Computed properties of Mn3WP2As2 (Pm)

The starting structure is that of MnP (Pnma), with 1/2 of the P replaced by As and 1/4 of the Mn replaced by W in one ordered arrangement.

Structure relaxed by PBEsol in our DFT code. Also run on that structure: r2SCAN (our DFT code) and LDA (VASP). Relaxed separately: the machine-learned potential PET-OMat-S.

Computing times, on virtual CPUs of a shared Intel Xeon (Granite Rapids) server
Method | k-points | One run
PBEsol (our DFT code) | 6×11×6 | 1.7 min on 6 CPUs
LDA (VASP) | 6×11×6 | not given
r2SCAN (our DFT code) | 6×11×6 | 2.9 min on 4 CPUs
PET-OMat-S | n/a | under 1 s on 1 CPU
One run is the wall time to compute the 8-atom cell from scratch, at fixed geometry with those k-points, plus any analysis of its bands, orbitals and charges, which differs between methods.

The density of states is a broadened average over interpolated bands, and can be 20% or more from the value at the Fermi level itself. The formation energy's elemental references include antiferromagnetic fcc Mn and orthorhombic P. The spins were started parallel, and another order may lie lower. The k-mesh alone can make changes of about 3% in the density of states, so its trend here is hardly resolved.

Formation energy (eV/atom): PBEsol gives −0.412, PET-OMat-S gives −0.354
Spin moment per atom (μB): PBEsol gives 0.69, r2SCAN gives 0.84, LDA gives 0.62
Volume per atom (Å³): PBEsol gives 13.40, PET-OMat-S gives 14.01
Bulk modulus (GPa): PET-OMat-S gives 125
Density of states at E_F (states/eV per atom): PBEsol gives 0.52, r2SCAN gives 0.41, LDA gives 0.70

It has no band gap in PBEsol, and the states at the Fermi level are mainly Mn d.

At 0 K, PET-OMat-S finds no imaginary vibration in a supercell of 16 atoms.

The crystal is monoclinic (Pm). Its primitive cell in extended XYZ format, in Å:
8
Lattice="5.5128 0 -0.0002 0 3.2362 0 -0.0085 0 6.0066" pbc="T T T"
P 3.859 0 0.473
P 4.517 1.618 3.397
Mn 2.809 1.618 1.838
Mn 5.468 0 4.847
Mn 5.378 1.618 1.166
As 1.616 1.618 5.653
As 1.027 0 2.507
W 2.856 0 4.146